In2AsAlN4 (I-4)

In2AsAlN4 was built from In2GaAlN4 (I-4; itself made from InAlN2 by substitution) by replacing Ga by As.

We optimised the atoms and lattice with plane-wave r2SCAN in VASP, keeping the symmetry. We then ran the hybrid HSE06 (VASP) on the result. For comparison we relaxed it with PBEsol (VASP) and the machine-learned potential MACE-MPA-0.

Computing times, on virtual CPUs of a shared Intel Xeon server
Method | k-points | One run
r2SCAN (VASP) | 8×8×8 | 4.5 min on 2 CPUs
PBEsol (VASP) | 8×8×8 | 3.3 min on 1 CPU
LAK (VASP) | 8×8×8 | 11 min on 1 CPU
HSE06 (VASP) | 4×4×4 | 12 min on 8 CPUs
MACE-MPA-0 | n/a | under 1 s on 1 CPU
One run is the wall time to compute the 8-atom cell from scratch, at fixed geometry with those k-points, plus any analysis of its bands, orbitals and charges, which differs between methods.

A machine-learned potential finds that this structure, once disturbed, distorts and gains at least 50 meV per atom.

Property | Method and value
Band gap (eV) | r2SCAN gives 0.50, HSE06 gives 0.91, PBEsol gives 0.26
Formation energy (eV/atom) | r2SCAN gives −0.111, PBEsol gives −0.077, MACE-MPA-0 gives −0.058
Volume per atom (Å³) | r2SCAN gives 14.14, PBEsol gives 14.05, MACE-MPA-0 gives 14.47
Harmonic-mean electron mass (m_e) | r2SCAN gives 0.588
Harmonic-mean hole mass (m_e) | r2SCAN gives 1.44

In r2SCAN the gap is indirect; the valence edge is mainly N p.

At 0 K, MACE-MPA-0 finds a vibration that is very soft or unstable.

data_In2AsAlN4
_symmetry_space_group_name_H-M 'I-4'
_symmetry_Int_Tables_number 82
_cell_length_a 4.839
_cell_length_b 4.839
_cell_length_c 9.665
_cell_angle_alpha 90
_cell_angle_beta 90
_cell_angle_gamma 90
loop_
_atom_site_label
_atom_site_fract_x
_atom_site_fract_y
_atom_site_fract_z
N1 0.2752 0.273 0.3848
Al1 0 0 0
As1 0.5 0 0.25
In1 0 0.5 0.25
In2 0 0 0.5

Al has 4 N at 1.90 Å; In has 4 N at 2.16 to 2.18 Å; As has 4 N at 2.15 Å.